Relaxed structures: SrCeO3

Biaxial strain was applied to SrCeO3 in the (0001) plane. Positive strain is tensile. Indices refer to the conventional cell of the ordered crystal (P3m1). The atoms and the rest of the lattice relaxed, so that the only stress is the imposed one.

SrCeO3 (P3m1), +0.8% biaxial strain in the (0001) plane, relaxed in PBE (VASP):
{"group": "P3m1", "cell": {"a": 3.892, "c": 6.032}, "sites": [["Ce", "1c", "2/3", "1/3", 0.2553], ["O", "1a", 0, 0, 0.329], ["O", "1b", "1/3", "2/3", 0.0465], ["O", "1c", "2/3", "1/3", 0.6097], ["Sr", "1a", 0, 0, 0.7595]]}

SrCeO3 (P3m1), +1.6% biaxial strain in the (0001) plane, relaxed in PBE (VASP):
{"group": "P3m1", "cell": {"a": 3.923, "c": 5.98}, "sites": [["Ce", "1c", "2/3", "1/3", 0.255], ["O", "1a", 0, 0, 0.3276], ["O", "1b", "1/3", "2/3", 0.0464], ["O", "1c", "2/3", "1/3", 0.6111], ["Sr", "1a", 0, 0, 0.7599]]}

SrCeO3 (P3m1), +2.4% biaxial strain in the (0001) plane, relaxed in PBE (VASP):
{"group": "P3m1", "cell": {"a": 3.954, "c": 5.927}, "sites": [["Ce", "1c", "2/3", "1/3", 0.2547], ["O", "1a", 0, 0, 0.3261], ["O", "1b", "1/3", "2/3", 0.0463], ["O", "1c", "2/3", "1/3", 0.6125], ["Sr", "1a", 0, 0, 0.7604]]}

SrCeO3 (P3m1), +2.4% biaxial strain in the (0001) plane, other dimensions held, relaxed in PBE (VASP) (doubtful):
{"group": "P3m1", "cell": {"a": 3.954, "c": 6.083}, "sites": [["Ce", "1c", "2/3", "1/3", 0.2573], ["O", "1a", 0, 0, 0.3284], ["O", "1b", "1/3", "2/3", 0.0488], ["O", "1c", "2/3", "1/3", 0.6087], ["Sr", "1a", 0, 0, 0.7568]]}
